Crystal record: Ba2YAg3O6 (P4/mmm)

Ba2YAg3O6 was derived from Ba2LuAg3O6 (P4/mmm; itself made from LuBa2Cu3O6 by substitution) by replacing Lu by Y.

How was it computed?
The geometry is from PBEsol (VASP, 520 eV cutoff) under symmetry constraints. Values from the machine-learned potential SevenNet-l3i5 follow a separate relaxation.

Computing times, on virtual CPUs of a shared server
Method | k-points | One run
PBEsol (VASP) | 7×7×3 | 2 min on 2 CPUs
r2SCAN (VASP) | 7×7×3 | 5.1 min on 2 CPUs
SevenNet-l3i5 | n/a | under 1 s on 1 CPU
One run is the wall time to compute the 12-atom cell from scratch, at fixed geometry with those k-points, plus any analysis of its bands, orbitals and charges, which differs between methods.

A machine-learned potential finds that this structure, once disturbed, distorts and gains at least 37 meV per atom. The density of states is a broadened average over interpolated bands, and can be 20% or more from the value at the Fermi level itself. The orbitals' densities at the program's own Fermi level add up to more than the PBEsol density of states. Two such values in three are over 10% too low, and some by half.

What does the calculation predict?
Formation energy (eV/atom): PBEsol gives −1.672, SevenNet-l3i5 gives −1.568
Volume per atom (Å³): PBEsol gives 16.75, SevenNet-l3i5 gives 17.67
Density of states within 0.4 eV of E_F (states/eV per atom): PBEsol gives 0.11

It has no band gap in PBEsol, and the states at the Fermi level are mainly Ag d and O p.

What is known of its stability?
At 0 K, SevenNet-l3i5 finds it unstable, with imaginary vibration at the zone centre (down to 82i cm⁻¹).

Where are the atoms?
The crystal is tetragonal (P4/mmm). Its primitive cell in POSCAR format:
Ba2YAg3O6
1.0
4.0386 0 0
0 4.0386 0
0 0 12.3237
O Ag Ba Y
6 3 2 1
Direct
0.5 0 0.6128
0 0.5 0.6128
0.5 0 0.3872
0 0.5 0.3872
0 0 0.1628
0 0 0.8372
0 0 0
0 0 0.3666
0 0 0.6334
0.5 0.5 0.203
0.5 0.5 0.797
0.5 0.5 0.5